Computed properties of Ta3Hf3C2N (P3)

Ta3Hf3C2N was modelled from TaNbN (P31m; itself made from Ta2N by substitution) by replacing 66.7% of the N by C in an ordered pattern, then replacing Nb by Hf.

Structure relaxed by r2SCAN in the program VASP. Relaxed separately: PBEsol (VASP) and the machine-learned potential SevenNet-l3i5.

Computing times, on virtual CPUs of a shared server
Method | k-points | One run
r2SCAN (VASP) | 6×6×6 | not given
r2SCAN (GPAW) | 6×6×6 | 7.6 min on 4 CPUs
PBEsol (VASP) | 6×6×6 | not given
SevenNet-l3i5 | n/a | under 1 s on 1 CPU
One run is the wall time to compute the 9-atom cell from scratch, at fixed geometry with those k-points, plus any analysis of its bands, orbitals and charges, which differs between methods.

The density of states is a broadened average over interpolated bands, and can be 20% or more from the value at the Fermi level itself. The formation energy's elemental references include diamond-cubic C.

data_Ta3Hf3C2N
_symmetry_space_group_name_H-M 'P3'
_symmetry_Int_Tables_number 143
_cell_length_a 5.496
_cell_length_b 5.496
_cell_length_c 5.031
_cell_angle_alpha 90
_cell_angle_beta 90
_cell_angle_gamma 120
loop_
_atom_site_label
_atom_site_fract_x
_atom_site_fract_y
_atom_site_fract_z
C1 0.6667 0.3333 0.5125
N1 0.3333 0.6667 0.5077
C2 0 0 0.9875
Hf1 0.0017 0.6665 0.2499
Ta1 0.0022 0.3364 0.7475

Formation energy (eV/atom): r2SCAN gives −0.854, PBEsol gives −0.815, SevenNet-l3i5 gives −0.759
Volume per atom (Å³): r2SCAN gives 14.62, PBEsol gives 14.37, SevenNet-l3i5 gives 15.03
Bulk modulus (GPa): SevenNet-l3i5 gives 195
Density of states at E_F (states/eV per atom): r2SCAN gives 0.57, PBEsol gives 0.63

It has no band gap in r2SCAN, and the states at the Fermi level are mainly Ta d and Hf d.

At 0 K, SevenNet-l3i5 finds no imaginary vibration in a supercell of 72 atoms.